Relaxed structures: Fe3Ga

A uniaxial stress strained Fe3Ga along [111]. Positive strain is tensile. The atoms and the rest of the lattice relaxed, so that the only stress is the imposed one.

Fe3Ga (Pm-3m), spin-polarized, relaxed in optPBE-vdW (VASP):
{"group": "Pm-3m", "cell": {"a": 3.661}, "sites": [["Fe", "3c", 0, 0.5, 0.5], ["Ga", "1a", 0, 0, 0]]}

Fe3Ga (Pm-3m), spin-polarized, relaxed in r2SCAN (GPAW):
{"group": "Pm-3m", "cell": {"a": 3.656}, "sites": [["Fe", "3c", 0, 0.5, 0.5], ["Ga", "1a", 0, 0, 0]]}

Fe3Ga (Pm-3m), -1.5% uniaxial strain along [111], spin-polarized, relaxed in LDA (our DFT code):
{"group": "R-3m", "cell": {"a": 5.034, "c": 6.052}, "sites": [["Fe", "9e", 0, 0.5, 0], ["Ga", "3a", 0, 0, 0]]}

Fe3Ga (Pm-3m), -1.5% uniaxial strain along [111], spin-polarized, relaxed in optPBE-vdW (VASP):
{"group": "R-3m", "cell": {"a": 5.197, "c": 6.247}, "sites": [["Fe", "9e", 0, 0.5, 0], ["Ga", "3a", 0, 0, 0]]}

Fe3Ga (Pm-3m), -1.5% uniaxial strain along [111], spin-polarized, relaxed in r2SCAN (GPAW):
{"group": "R-3m", "cell": {"a": 5.187, "c": 6.237}, "sites": [["Fe", "9e", 0, 0.5, 0], ["Ga", "3a", 0, 0, 0]]}

Fe3Ga (Pm-3m), -0.75% uniaxial strain along [111], spin-polarized, relaxed in LDA (our DFT code):
{"group": "R-3m", "cell": {"a": 5.025, "c": 6.098}, "sites": [["Fe", "9e", 0, 0.5, 0], ["Ga", "3a", 0, 0, 0]]}

Fe3Ga (Pm-3m), -0.75% uniaxial strain along [111], spin-polarized, relaxed in optPBE-vdW (VASP):
{"group": "R-3m", "cell": {"a": 5.187, "c": 6.294}, "sites": [["Fe", "9e", 0, 0.5, 0], ["Ga", "3a", 0, 0, 0]]}

Fe3Ga (Pm-3m), -0.75% uniaxial strain along [111], spin-polarized, relaxed in r2SCAN (GPAW):
{"group": "R-3m", "cell": {"a": 5.178, "c": 6.285}, "sites": [["Fe", "9e", 0, 0.5, 0], ["Ga", "3a", 0, 0, 0]]}

Fe3Ga (Pm-3m), +0.75% uniaxial strain along [111], spin-polarized, relaxed in PBEsol (VASP):
{"group": "R-3m", "cell": {"a": 5.081, "c": 6.279}, "sites": [["Fe", "9e", 0, 0.5, 0], ["Ga", "3a", 0, 0, 0]]}

Fe3Ga (Pm-3m), +0.75% uniaxial strain along [111], spin-polarized, relaxed in LDA (our DFT code):
{"group": "R-3m", "cell": {"a": 5.009, "c": 6.191}, "sites": [["Fe", "9e", 0, 0.5, 0], ["Ga", "3a", 0, 0, 0]]}

Fe3Ga (Pm-3m), +0.75% uniaxial strain along [111], spin-polarized, relaxed in optPBE-vdW (VASP):
{"group": "R-3m", "cell": {"a": 5.17, "c": 6.389}, "sites": [["Fe", "9e", 0, 0.5, 0], ["Ga", "3a", 0, 0, 0]]}

Fe3Ga (Pm-3m), +0.75% uniaxial strain along [111], spin-polarized, relaxed in r2SCAN (GPAW):
{"group": "R-3m", "cell": {"a": 5.162, "c": 6.38}, "sites": [["Fe", "9e", 0, 0.5, 0], ["Ga", "3a", 0, 0, 0]]}

Fe3Ga (Pm-3m), +1.5% uniaxial strain along [111], spin-polarized, relaxed in PBEsol (VASP):
{"group": "R-3m", "cell": {"a": 5.074, "c": 6.326}, "sites": [["Fe", "9e", 0, 0.5, 0], ["Ga", "3a", 0, 0, 0]]}

Fe3Ga (Pm-3m), +1.5% uniaxial strain along [111], spin-polarized, relaxed in LDA (our DFT code):
{"group": "R-3m", "cell": {"a": 5.001, "c": 6.237}, "sites": [["Fe", "9e", 0, 0.5, 0], ["Ga", "3a", 0, 0, 0]]}

Fe3Ga (Pm-3m), +1.5% uniaxial strain along [111], spin-polarized, relaxed in optPBE-vdW (VASP):
{"group": "R-3m", "cell": {"a": 5.162, "c": 6.437}, "sites": [["Fe", "9e", 0, 0.5, 0], ["Ga", "3a", 0, 0, 0]]}

Fe3Ga (Pm-3m), +1.5% uniaxial strain along [111], spin-polarized, relaxed in r2SCAN (GPAW):
{"group": "R-3m", "cell": {"a": 5.155, "c": 6.427}, "sites": [["Fe", "9e", 0, 0.5, 0], ["Ga", "3a", 0, 0, 0]]}

Fe3Ga (Pm-3m), +1.5% uniaxial strain along [111], other dimensions held, spin-polarized, relaxed in PBEsol (VASP):
{"group": "R-3m", "cell": {"a": 5.089, "c": 6.326}, "sites": [["Fe", "9e", 0, 0.5, 0], ["Ga", "3a", 0, 0, 0]]}

Fe3Ga (Pm-3m), +1.5% uniaxial strain along [111], other dimensions held, spin-polarized, relaxed in LDA (our DFT code):
{"group": "R-3m", "cell": {"a": 5.017, "c": 6.237}, "sites": [["Fe", "9e", 0, 0.5, 0], ["Ga", "3a", 0, 0, 0]]}

Fe3Ga (Pm-3m), +1.5% uniaxial strain along [111], other dimensions held, spin-polarized, relaxed in optPBE-vdW (VASP):
{"group": "R-3m", "cell": {"a": 5.178, "c": 6.437}, "sites": [["Fe", "9e", 0, 0.5, 0], ["Ga", "3a", 0, 0, 0]]}

Fe3Ga (Pm-3m), +1.5% uniaxial strain along [111], other dimensions held, spin-polarized, relaxed in r2SCAN (GPAW):
{"group": "R-3m", "cell": {"a": 5.17, "c": 6.427}, "sites": [["Fe", "9e", 0, 0.5, 0], ["Ga", "3a", 0, 0, 0]]}
